Monoclinic VPb2Br6 from first principles

This crystal was derived from VSn2I6 (C2/m) by replacing Sn by Pb, then replacing I by Br.

Our DFT code relaxed the cell in r2SCAN+rVV10, with our DFT code's soft PAW datasets, plane waves to 500 eV, Gaussian smearing of 0.02 eV. That geometry also served for the hybrid HSE06 (VASP). A copy was also relaxed with rVV10 (our DFT code).

Computing times, on virtual CPUs of a shared AMD EPYC server
Method | k-points | One run
r2SCAN+rVV10 (our DFT code) | 5×5×2 | 34 s on 2 CPUs
r2SCAN+rVV10 (VASP) | 5×5×2 | not given
rVV10 (our DFT code) | 5×5×2 | 47 s on 1 CPU
r2SCAN (VASP) | 5×5×2 | not given
rMS-RPBEl (VASP) | 5×5×2 | not given
HSE12s (our DFT code) | 3×3×1 | 69 s on 1 CPU
HSE06 (VASP) | 3×3×1 | not given
PBEsol+DMFT (w2dynamics) | 10×10×4 | not given
One run is the wall time to compute the 9-atom cell from scratch, at fixed geometry with those k-points, plus any analysis of its bands, orbitals and charges, which differs between methods. DMFT's k-points and times are for primitive cells, which can have fewer atoms, and one run covers its bands and all the iterations of its loop.

An atom moved by 1.1 Å as the cell relaxed, so its bonds may not be those that it was built with. The cell's proportions changed by 32% as it relaxed. The HSE06 k-mesh misses a band edge, which was reached by a step of 0.34 eV along the r2SCAN+rVV10 bands. Spin-orbit coupling is left out of the properties listed below, though the crystal holds Pb. The formation energy's elemental references include the Br2 molecule. Bulk VPb2Br6 was computed with parallel spins. At its relaxed geometry under rVV10, the lower of two antiparallel starts ends within 15 meV per magnetic atom, so the true order is left open. A review of the runs doubts the band gap from HSE06 (VASP), as the step to a band edge, which was taken from another method's bands, may not hold here.

Monoclinic, C2/m (No. 12), with a = 15.293 Å, b = 4.037 Å, c = 8.552 Å, β = 91.0°
V 2a (0, 0, 0)
Pb 4i (0.3791, 0, 0.395)
Br 4i (0.0344, 0, 0.303), 4i (0.2498, 0, 0.689), 4i (0.3886, 0, 0.045)

Property | r2SCAN+rVV10 | HSE06 | rVV10
Band gap (eV) | 1.51 | 2.88 | 0.65
Formation energy (eV/atom) | −1.311 | n/a | −1.142
Spin moment per atom (μB) | 0.33 | 0.33 | 0.33
Volume per atom (Å³) | 29.33 | n/a | 30.08
Bulk modulus (GPa) | n/a | n/a | 26

In r2SCAN+rVV10 the valence edge is mainly V d. Dynamical mean-field theory (PBEsol+DMFT in w2dynamics; U = 5.8 eV and J = 0.64 eV on V d; a static U of 3 eV on Br p) describes the paramagnet at 600 K. Such results depend on U and J, and a gap is typically 0.6 eV off. The paramagnet is an insulator, whose states are 85% V d just below the gap and 9% just above. It has a gap of about 2.2 eV and unscreened d moments of up to 3.0 μB.

At 0 K, r2SCAN+rVV10 finds no imaginary vibration at the zone centre.